Relaxed structures: AgCuZnGeTe4

The amount of Cd in AgCuZnGeTe4 was varied, by putting it in place of one Ag atom in cells of 64 and 40 atoms. In each cell the atoms and the lattice relaxed.

Cd substituting for Ag in AgCuZnGeTe4 (I-4), 12.5% Cd, relaxed in r2SCAN:
{"group": "I-4", "cell": {"a": 12.301, "c": 24.582}, "sites": [["Ag", "2b", 0, 0, 0.5], ["Ag", "4f", 0, 0.5, 0.5001], ["Ag", "8g", 0.2494, 0.2495, 0.2499], ["Cd", "2a", 0, 0, 0], ["Cu", "2c", 0, 0.5, 0.25], ["Cu", "2d", 0, 0.5, 0.75], ["Cu", "4e", 0, 0, 0.2505], ["Cu", "8g", 0.249, 0.7505, 0.5009], ["Ge", "8g", 0.0003, 0.7506, 0.375], ["Ge", "8g", 0.0031, 0.2515, 0.8741], ["Te", "8g", 0.1173, 0.6195, 0.3117], ["Te", "8g", 0.1175, 0.6195, 0.8117], ["Te", "8g", 0.1177, 0.1192, 0.312], ["Te", "8g", 0.1183, 0.1188, 0.8111], ["Te", "8g", 0.1298, 0.3673, 0.4382], ["Te", "8g", 0.1309, 0.8676, 0.4383], ["Te", "8g", 0.1312, 0.6314, 0.5619], ["Te", "8g", 0.1343, 0.8655, 0.9365], ["Zn", "8g", 0.0007, 0.2494, 0.6252], ["Zn", "8g", 0.0033, 0.7469, 0.1262]]}

Cd substituting for Ag in AgCuZnGeTe4 (I-4), 12.5% Cd, relaxed in PBEsol:
{"group": "I-4", "cell": {"a": 12.225, "c": 24.236}, "sites": [["Ag", "2b", 0, 0, 0.5], ["Ag", "4f", 0, 0.5, 0.5001], ["Ag", "8g", 0.2494, 0.2494, 0.2499], ["Cd", "2a", 0, 0, 0], ["Cu", "2c", 0, 0.5, 0.25], ["Cu", "2d", 0, 0.5, 0.75], ["Cu", "4e", 0, 0, 0.2505], ["Cu", "8g", 0.2492, 0.7505, 0.5009], ["Ge", "8g", 0.0003, 0.7506, 0.375], ["Ge", "8g", 0.0032, 0.2516, 0.874], ["Te", "8g", 0.1182, 0.6192, 0.3108], ["Te", "8g", 0.1185, 0.619, 0.8109], ["Te", "8g", 0.1185, 0.8808, 0.1899], ["Te", "8g", 0.1187, 0.1187, 0.3112], ["Te", "8g", 0.1301, 0.6318, 0.561], ["Te", "8g", 0.1302, 0.3683, 0.439], ["Te", "8g", 0.1314, 0.8686, 0.4392], ["Te", "8g", 0.1341, 0.1352, 0.0632], ["Zn", "8g", 0.0008, 0.2495, 0.6252], ["Zn", "8g", 0.0032, 0.7471, 0.1263]]}

Cd substituting for Ag in AgCuZnGeTe4 (I-4), 20% Cd, relaxed in r2SCAN:
{"group": "I-4", "cell": {"a": 13.781, "c": 12.29}, "sites": [["Ag", "8g", 0.0994, 0.6996, 0.4996], ["Cd", "2a", 0, 0, 0], ["Cu", "2b", 0, 0, 0.5], ["Cu", "8g", 0.1002, 0.6992, 0.9978], ["Ge", "2c", 0, 0.5, 0.25], ["Ge", "8g", 0.0975, 0.2019, 0.7488], ["Te", "8g", 0.0424, 0.3478, 0.8768], ["Te", "8g", 0.0479, 0.8578, 0.6225], ["Te", "8g", 0.0532, 0.8385, 0.1266], ["Te", "8g", 0.0581, 0.3538, 0.3765], ["Te", "8g", 0.2435, 0.7457, 0.8765], ["Zn", "2d", 0, 0.5, 0.75], ["Zn", "8g", 0.1039, 0.2013, 0.252]]}

Cd substituting for Ag in AgCuZnGeTe4 (I-4), 20% Cd, relaxed in PBEsol:
{"group": "I-4", "cell": {"a": 13.696, "c": 12.117}, "sites": [["Ag", "8g", 0.0993, 0.6995, 0.4996], ["Cd", "2a", 0, 0, 0], ["Cu", "2b", 0, 0, 0.5], ["Cu", "8g", 0.1003, 0.6996, 0.9978], ["Ge", "2c", 0, 0.5, 0.25], ["Ge", "8g", 0.0976, 0.2021, 0.7486], ["Te", "8g", 0.0424, 0.3487, 0.8784], ["Te", "8g", 0.0487, 0.8576, 0.6206], ["Te", "8g", 0.0526, 0.8381, 0.1261], ["Te", "8g", 0.0581, 0.353, 0.3783], ["Te", "8g", 0.2436, 0.7469, 0.8782], ["Zn", "2d", 0, 0.5, 0.75], ["Zn", "8g", 0.1038, 0.2012, 0.2523]]}

Cd substituting for Ag in AgCuZnGeTe4 (I-4), 20% Cd, relaxed in HSE06:
{"group": "I-4", "cell": {"a": 13.788, "c": 12.387}, "sites": [["Ag", "8g", 0.0991, 0.6997, 0.4999], ["Cd", "2a", 0, 0, 0], ["Cu", "2b", 0, 0, 0.5], ["Cu", "8g", 0.1004, 0.6992, 0.9978], ["Ge", "2c", 0, 0.5, 0.25], ["Ge", "8g", 0.0975, 0.2018, 0.7491], ["Te", "8g", 0.0434, 0.3466, 0.8754], ["Te", "8g", 0.0466, 0.8568, 0.6244], ["Te", "8g", 0.0544, 0.8402, 0.1275], ["Te", "8g", 0.057, 0.3551, 0.3748], ["Te", "8g", 0.2444, 0.255, 0.6249], ["Zn", "2d", 0, 0.5, 0.75], ["Zn", "8g", 0.1041, 0.2014, 0.2517]]}
